Crystal record: HfSc3Ir2 (Fmm2)

This crystal was derived from Sc2Co (I4/mcm) by replacing 25% of the Sc by Hf in an ordered pattern, then replacing Co by Ir.

How was it computed?
The geometry is from r2SCAN (our DFT code, 500 eV cutoff) under symmetry constraints. Values from the hybrid HSE06 (our DFT code), PBEsol (our DFT code) and the machine-learned potential SevenNet-0 follow a separate relaxation.

Computing times, on virtual CPUs of a shared AMD EPYC server
Method | k-points | One run
r2SCAN (our DFT code) | 9×9×9 | 2.5 min on 1 CPU
r2SCAN (VASP) | 9×9×9 | not given
PBEsol (our DFT code) | 9×9×9 | 74 s on 1 CPU
r2SCAN (our DFT code, second run) | 9×9×9 | 2 min on 1 CPU
HSE06 (our DFT code) | 7×7×7 | 2 min on 6 CPUs
HSEsol (our DFT code) | 7×7×7 | 68 s on 6 CPUs
SevenNet-0 | n/a | under 1 s on 1 CPU
One run is the wall time to compute the 6-atom cell from scratch, at fixed geometry with those k-points, plus any analysis of its bands, orbitals and charges, which differs between methods.

HSE06 tends to make a metal's bands too wide and its moments too large, so a GGA is often nearer to measurement. The density of states is a broadened average over interpolated bands, and can be 20% or more from the value at the Fermi level itself.

Where are the atoms?
data_HfSc3Ir2
_symmetry_space_group_name_H-M 'Fmm2'
_symmetry_Int_Tables_number 42
_cell_length_a 5.85
_cell_length_b 8.931
_cell_length_c 9.212
_cell_angle_alpha 90
_cell_angle_beta 90
_cell_angle_gamma 90
loop_
_atom_site_label
_atom_site_fract_x
_atom_site_fract_y
_atom_site_fract_z
Hf1 0 0 0.1828
Sc1 0 0 0.8255
Sc2 0 0.1795 0.4998
Ir1 0.25 0.25 0.2461

What does the calculation predict?
Property | r2SCAN | HSE06 | PBEsol | SevenNet-0
Formation energy (eV/atom) | −0.812 | −0.854 | −0.720 | −0.799
Volume per atom (Å³) | 20.05 | 20.16 | 19.54 | 20.08
Bulk modulus (GPa) | n/a | 123 | 125 | 110
Density of states at E_F (states/eV per atom) | 1.13 | 0.82 | 1.19 | n/a
Shear modulus (GPa) | n/a | 23 | 23 | 6
Debye temperature from elasticity (K) | n/a | 191 | 193 | 101
Highest phonon at Γ (cm⁻¹) | 237 | 240 | 239 | 164

It has no band gap in r2SCAN. It has none in HSE06 or HSEsol either.

What is known of its stability?
At 0 K, r2SCAN finds no imaginary vibration at the zone centre.